Crystal record: In3Al2SbTe6 (C2/m)

In3Al2SbTe6 was derived from InSbTe2 (R-3m) by replacing 66.7% of the Sb by Al in an ordered pattern.

The DFT code relaxed the cell in PBEsol, with the DFT code's soft PAW datasets, plane waves to 420 eV, Gaussian smearing of 0.1 eV. A copy was also relaxed with the hybrid HSE06 and the machine-learned potential SevenNet-0.

Computing times, on virtual CPUs of a shared Intel Xeon server
Method | k-points | One run
PBEsol | 5×5×5 | 4.4 min on 1 CPU
r2SCAN | 5×5×5 | 2.5 min on 2 CPUs
HSE06 | 5×5×5 | 5.2 min on 12 CPUs
SevenNet-0 | n/a | under 1 s on 1 CPU
One run is the wall time to compute the 12-atom cell from scratch, at fixed geometry with those k-points, plus any analysis of its bands, orbitals and charges, which differs between methods.

HSE06 tends to make a metal's bands too wide and its moments too large, so a GGA is often nearer to measurement. The density of states is a broadened average over interpolated bands, and can be 20% or more from the value at the Fermi level itself.

The crystal is monoclinic (C2/m). Its primitive cell in POSCAR format:
In3Al2SbTe6
1.0
6.3662 -3.6755 0.0061
6.3452 3.6392 0.0031
-2.1167 1.2221 7.3579
In Al Sb Te
3 2 1 6
Direct
0.0077 0.9847 0
0.3257 0.3487 0
0.6667 0.6667 0
0.4981 0.0038 0.5
0.8352 0.3295 0.5
0.1667 0.6667 0.5
0.2386 0.0224 0.7196
0.5943 0.311 0.7196
0.8819 0.6667 0.7124
0.4514 0.6667 0.2876
0.739 0.0224 0.2804
0.0947 0.311 0.2804

Formation energy (eV/atom): PBEsol gives −0.238, HSE06 gives −0.295, SevenNet-0 gives −0.283
Volume per atom (Å³): PBEsol gives 28.51, HSE06 gives 30.07, SevenNet-0 gives 30.93
Bulk modulus (GPa): SevenNet-0 gives 32
Density of states within 0.4 eV of E_F (states/eV per atom): PBEsol gives 0.31, HSE06 gives 0.18
Shear modulus (GPa): SevenNet-0 gives 15

It has no band gap in PBEsol. It has none in HSE06 either.

At 0 K, PBEsol finds no imaginary vibration at the zone centre. Its PBEsol energy of mixing from InSbTe2 and InAlTe2 in the R-3m structure is +10 meV/atom.